Relaxed structures: CsRbH2S2

Biaxial strain was applied to CsRbH2S2 in the (100) plane. Positive strain is tensile. Indices refer to the conventional cell of the ordered crystal (Pm). The atoms and the rest of the lattice relaxed, so that the only stress is the imposed one.

CsRbH2S2 (Pm), relaxed in HSE06:
{"group": "Pm", "cell": {"a": 4.791, "b": 5.297, "c": 7.162, "beta": 100.9}, "sites": [["Cs", "1a", 0.0202, 0, 0.9939], ["H", "1a", 0.7471, 0, 0.3611], ["H", "1b", 0.76, 0.5, 0.1469], ["Rb", "1b", 0.4723, 0.5, 0.5178], ["S", "1a", 0.9791, 0, 0.4999], ["S", "1b", 0.5137, 0.5, 0.0208]]}

CsRbH2S2 (Pm), relaxed in r2SCAN:
{"group": "Pm", "cell": {"a": 4.755, "b": 5.27, "c": 7.107, "beta": 101.69}, "sites": [["Cs", "1a", 0.0235, 0, 0.9941], ["H", "1a", 0.7383, 0, 0.352], ["H", "1b", 0.7699, 0.5, 0.1548], ["Rb", "1b", 0.4708, 0.5, 0.5172], ["S", "1a", 0.9691, 0, 0.497], ["S", "1b", 0.5209, 0.5, 0.0254]]}

CsRbH2S2 (Pm), relaxed in HISS:
{"group": "Pm", "cell": {"a": 4.75, "b": 5.259, "c": 7.101, "beta": 101.02}, "sites": [["Cs", "1a", 0.0207, 0, 0.994], ["H", "1a", 0.7435, 0, 0.3586], ["H", "1b", 0.7638, 0.5, 0.1491], ["Rb", "1b", 0.472, 0.5, 0.5179], ["S", "1a", 0.9758, 0, 0.4981], ["S", "1b", 0.5166, 0.5, 0.0228]]}

CsRbH2S2 (Pm), -0.75% biaxial strain in the (100) plane, relaxed in HSE06:
{"group": "Pm", "cell": {"a": 4.82, "b": 5.264, "c": 7.108, "beta": 100.85}, "sites": [["Cs", "1a", 0.0228, 0, 0.9942], ["H", "1a", 0.7468, 0, 0.3579], ["H", "1b", 0.7597, 0.5, 0.1497], ["Rb", "1b", 0.4713, 0.5, 0.5181], ["S", "1a", 0.9755, 0, 0.499], ["S", "1b", 0.5163, 0.5, 0.0216]]}

CsRbH2S2 (Pm), -0.75% biaxial strain in the (100) plane, relaxed in PBEsol:
{"group": "Pm", "cell": {"a": 4.756, "b": 5.105, "c": 6.944, "beta": 102.11}, "sites": [["Cs", "1a", 0.0276, 0, 0.9922], ["H", "1a", 0.7356, 0, 0.3388], ["H", "1b", 0.7728, 0.5, 0.1685], ["Rb", "1b", 0.4671, 0.5, 0.5186], ["S", "1a", 0.9631, 0, 0.4943], ["S", "1b", 0.5263, 0.5, 0.0281]]}

CsRbH2S2 (Pm), -0.75% biaxial strain in the (100) plane, relaxed in r2SCAN:
{"group": "Pm", "cell": {"a": 4.781, "b": 5.243, "c": 7.054, "beta": 101.55}, "sites": [["Cs", "1a", 0.0259, 0, 0.9945], ["H", "1a", 0.7382, 0, 0.3505], ["H", "1b", 0.7693, 0.5, 0.1557], ["Rb", "1b", 0.4698, 0.5, 0.5178], ["S", "1a", 0.9668, 0, 0.4967], ["S", "1b", 0.5224, 0.5, 0.0253]]}

CsRbH2S2 (Pm), +0.75% biaxial strain in the (100) plane, relaxed in HSE06:
{"group": "Pm", "cell": {"a": 4.749, "b": 5.343, "c": 7.216, "beta": 100.82}, "sites": [["Cs", "1a", 0.0175, 0, 0.9939], ["H", "1a", 0.7452, 0, 0.3652], ["H", "1b", 0.7624, 0.5, 0.143], ["Rb", "1b", 0.4739, 0.5, 0.5173], ["S", "1a", 0.9819, 0, 0.5005], ["S", "1b", 0.5115, 0.5, 0.0206]]}

CsRbH2S2 (Pm), +0.75% biaxial strain in the (100) plane, relaxed in PBEsol:
{"group": "Pm", "cell": {"a": 4.679, "b": 5.182, "c": 7.049, "beta": 102.1}, "sites": [["Cs", "1a", 0.0203, 0, 0.9918], ["H", "1a", 0.7345, 0, 0.3466], ["H", "1b", 0.7753, 0.5, 0.1614], ["Rb", "1b", 0.4712, 0.5, 0.5173], ["S", "1a", 0.9712, 0, 0.4959], ["S", "1b", 0.52, 0.5, 0.0275]]}

CsRbH2S2 (Pm), +0.75% biaxial strain in the (100) plane, relaxed in r2SCAN:
{"group": "Pm", "cell": {"a": 4.703, "b": 5.322, "c": 7.16, "beta": 101.64}, "sites": [["Cs", "1a", 0.0185, 0, 0.9941], ["H", "1a", 0.7364, 0, 0.3582], ["H", "1b", 0.772, 0.5, 0.1489], ["Rb", "1b", 0.4742, 0.5, 0.5166], ["S", "1a", 0.9751, 0, 0.4979], ["S", "1b", 0.5161, 0.5, 0.0248]]}

CsRbH2S2 (Pm), +1.5% biaxial strain in the (100) plane, relaxed in HSE06:
{"group": "Pm", "cell": {"a": 4.715, "b": 5.383, "c": 7.27, "beta": 100.78}, "sites": [["Cs", "1a", 0.0155, 0, 0.9937], ["H", "1a", 0.744, 0, 0.3685], ["H", "1b", 0.7644, 0.5, 0.1399], ["Rb", "1b", 0.4743, 0.5, 0.5167], ["S", "1a", 0.9845, 0, 0.5011], ["S", "1b", 0.5098, 0.5, 0.0206]]}

CsRbH2S2 (Pm), +1.5% biaxial strain in the (100) plane, relaxed in PBEsol:
{"group": "Pm", "cell": {"a": 4.639, "b": 5.221, "c": 7.102, "beta": 102.02}, "sites": [["Cs", "1a", 0.0168, 0, 0.9916], ["H", "1a", 0.7332, 0, 0.3511], ["H", "1b", 0.7773, 0.5, 0.1573], ["Rb", "1b", 0.4731, 0.5, 0.5165], ["S", "1a", 0.9753, 0, 0.4965], ["S", "1b", 0.5168, 0.5, 0.0276]]}

CsRbH2S2 (Pm), +1.5% biaxial strain in the (100) plane, relaxed in r2SCAN:
{"group": "Pm", "cell": {"a": 4.662, "b": 5.362, "c": 7.214, "beta": 101.65}, "sites": [["Cs", "1a", 0.015, 0, 0.9938], ["H", "1a", 0.735, 0, 0.3623], ["H", "1b", 0.774, 0.5, 0.1453], ["Rb", "1b", 0.4761, 0.5, 0.5158], ["S", "1a", 0.979, 0, 0.4985], ["S", "1b", 0.5132, 0.5, 0.0248]]}

CsRbH2S2 (Pm), +1.5% biaxial strain in the (100) plane, relaxed in HISS:
{"group": "Pm", "cell": {"a": 4.677, "b": 5.338, "c": 7.209, "beta": 100.95}, "sites": [["Cs", "1a", 0.0155, 0, 0.9937], ["H", "1a", 0.7411, 0, 0.3662], ["H", "1b", 0.7673, 0.5, 0.1421], ["Rb", "1b", 0.4745, 0.5, 0.5169], ["S", "1a", 0.9821, 0, 0.4995], ["S", "1b", 0.512, 0.5, 0.0221]]}

CsRbH2S2 (Pm), +1.5% biaxial strain in the (100) plane, other dimensions held, relaxed in HSE06:
{"group": "Pm", "cell": {"a": 4.789, "b": 5.383, "c": 7.269, "beta": 101.02}, "sites": [["Cs", "1a", 0.0169, 0, 0.9943], ["H", "1a", 0.7491, 0, 0.3671], ["H", "1b", 0.7585, 0.5, 0.1414], ["Rb", "1b", 0.4737, 0.5, 0.517], ["S", "1a", 0.9846, 0, 0.5015], ["S", "1b", 0.5096, 0.5, 0.0192]]}

CsRbH2S2 (Pm), +1.5% biaxial strain in the (100) plane, other dimensions held, relaxed in PBEsol:
{"group": "Pm", "cell": {"a": 4.72, "b": 5.221, "c": 7.102, "beta": 102.26}, "sites": [["Cs", "1a", 0.019, 0, 0.9926], ["H", "1a", 0.7386, 0, 0.3493], ["H", "1b", 0.7708, 0.5, 0.159], ["Rb", "1b", 0.4723, 0.5, 0.5167], ["S", "1a", 0.9743, 0, 0.4972], ["S", "1b", 0.5174, 0.5, 0.0258]]}

CsRbH2S2 (Pm), +1.5% biaxial strain in the (100) plane, other dimensions held, relaxed in r2SCAN:
{"group": "Pm", "cell": {"a": 4.745, "b": 5.362, "c": 7.214, "beta": 101.83}, "sites": [["Cs", "1a", 0.0175, 0, 0.9948], ["H", "1a", 0.7405, 0, 0.36], ["H", "1b", 0.7678, 0.5, 0.1474], ["Rb", "1b", 0.475, 0.5, 0.5159], ["S", "1a", 0.9775, 0, 0.499], ["S", "1b", 0.5142, 0.5, 0.0233]]}
